Magnetic moments of BaFe4O6 (C2/m)

The starting structure is that of BaNb4O6 (P4/mmm), with Nb replaced by Fe.

VASP relaxed the atoms and the lattice in PBE+U, with PBE PAW potentials (O, Fe_pv, Ba_sv_GW), a 520 eV cutoff, Gaussian smearing of 0.05 eV, U = 5.3 eV on Fe d and 4×4×3 k-points along the computed cell's own vectors. r2SCAN was run once at that geometry, with no U, from the same starting spins. The spins are collinear and spin–orbit coupling is left out, so no moment has an orbital part. An atom's moment is the part within a sphere round it, so the atoms' moments needn't add up to the cell's. In a test, such moments on V to Ni lay typically 0.2 to 0.4 μB from measured ordered moments. In a test, a search of spin orders like the one below ended with antiparallel spins for three in four known antiferromagnets, and with parallel ones for seven in eight ferromagnets.

Computing times, on virtual CPUs of a shared Intel Xeon server
Method | k-points | Work | Runs | Total CPU time
PBE+U (VASP) | 4×4×3 | 1 cell of 22 atoms, relaxed | 7 | 3.3 h
r2SCAN (VASP) | 4×4×3 | 1 cell of 22 atoms, fixed geometry | 1 | 1.7 h
A total includes any relaxation, mostly from another method's geometry, and further runs for band edges, spin states, other properties or references, whose cells and meshes can differ.

The relaxed crystal lies within 0.1 Å of the higher symmetry P4/mmm. In a test of crystals so near a higher symmetry, about one in twenty had stopped over 1 meV per atom short of its minimum. The PBE+U formation energy is against the pure elements, each relaxed by the same method but with no U on Fe. It includes the fitted corrections of Wang et al. (2021) that the Materials Project uses: −0.687 eV for each O and −2.256 eV for each Fe. In a test on known compounds, such values lay typically 0.05 eV per atom from measured enthalpies, and over 0.18 in one case of ten. It doesn't show whether the crystal is stable against other compounds.

The crystal is monoclinic (C2/m). Its 22-atom cell in POSCAR format:
BaFe4O6
1.0
-4.0478 -4.0478 -0.0107
-4.058 4.058 0
-0.011 -0.011 -8.3058
O Fe Ba
12 8 2
Direct
0.5 0 0
0.7532 0.7486 0.7424
0.7532 0.2514 0.7424
0.7468 0.7514 0.2576
0.7468 0.2486 0.2576
0 0 0.5
0 0.5 0
0.2532 0.2486 0.7424
0.2532 0.7514 0.7424
0.2468 0.2514 0.2576
0.2468 0.7486 0.2576
0.5 0.5 0.5
0.75 0.75 0.5
0.75 0.25 0.5
0.4966 0 0.7728
0.5034 0 0.2272
0.25 0.25 0.5
0.25 0.75 0.5
0.9966 0.5 0.7728
0.0034 0.5 0.2272
0 0 0
0.5 0.5 0

Spin moments in μB, in the same order of atoms:
PBE+U: 0.00 0.03 0.03 0.03 0.03 0.00 0.00 −0.03 −0.03 −0.03 −0.03 0.00 3.70 3.70 4.11 −4.11 −3.70 −3.70 −4.11 4.11 0.00 0.00
r2SCAN: 0.00 0.06 0.06 0.06 0.06 0.00 0.00 −0.06 −0.06 −0.06 −0.06 0.00 3.58 3.58 3.82 −3.82 −3.58 −3.58 −3.82 3.82 0.00 0.00

Property | Method and value
Net spin moment of the 22-atom cell | PBE+U gives 0.00 μB, r2SCAN gives 0.00 μB
Formation energy | PBE+U gives −1.712 eV/atom
Volume | PBE+U gives 12.40 Å³ per atom

In PBE+U the state given has antiparallel spins that cancel, and a gap at the computed k-points. Its spins started with sizes of 5 μB on Fe. The cell was doubled to hold this order. The crystal was first relaxed from a start with parallel spins, and two other patterns of signs were then tried at that geometry. The lower lay 161 meV per atom of Fe below the first state, so it was relaxed in its turn and is the one given. The first had parallel spins, with a net moment of 35.37 μB for this cell. An order that wasn't tried may lie lower. The relaxation kept the symmetry of the atoms and their starting spins. Any distortions of under 0.02 Å were then averaged out. The crystal started in the space group P4/mmm and ended in C2/m. That change may belong to this one state at 0 K, and need not be seen in a sample.